RbLi2BaSe4 (I4mm)

The starting structure is that of KBaAg2Te4 (I4mm), with Te replaced by Se and Ag replaced by Li and K replaced by Rb.

The geometry is from LDA (VASP, 520 eV cutoff) under symmetry constraints. Values from the machine-learned potential PET-OMat-S follow a separate relaxation.

Computing times, on virtual CPUs of a shared server
Method | k-points | One run
LDA (VASP) | 10×10×10 | 4 min on 2 CPUs
r2SCAN (VASP) | 10×10×10 | 5.2 min on 4 CPUs
PET-OMat-S | n/a | under 1 s on 1 CPU
One run is the wall time to compute the 8-atom cell from scratch, at fixed geometry with those k-points, plus any analysis of its bands, orbitals and charges, which differs between methods.

A machine-learned potential finds that this structure, once disturbed, distorts and gains at least 35 meV per atom. The density of states is a broadened average over interpolated bands, and can be 20% or more from the value at the Fermi level itself. The orbitals' densities at the program's own Fermi level add up to more than the LDA density of states. Two such values in three are over 10% too low, and some by half.

data_RbLi2BaSe4
_symmetry_space_group_name_H-M 'I4mm'
_symmetry_Int_Tables_number 107
_cell_length_a 4.064
_cell_length_b 4.064
_cell_length_c 23.418
_cell_angle_alpha 90
_cell_angle_beta 90
_cell_angle_gamma 90
loop_
_atom_site_label
_atom_site_fract_x
_atom_site_fract_y
_atom_site_fract_z
Li1 0 0.5 0.2504
Se1 0 0.5 0.4939
Se2 0 0 0.6932
Se3 0 0 0.3198
Rb1 0 0 0.1176
Ba1 0 0 0.8809

Formation energy (eV/atom): LDA gives −1.242, PET-OMat-S gives −1.184
Volume per atom (Å³): LDA gives 24.18, PET-OMat-S gives 26.64
Bulk modulus (GPa): PET-OMat-S gives 30
Density of states at E_F (states/eV per atom): LDA gives 0.24

It has no band gap in LDA, and the states at the Fermi level are mainly Se p.

At 0 K, PET-OMat-S finds it unstable, with imaginary vibration in a supercell of 32 atoms (down to 85i cm⁻¹).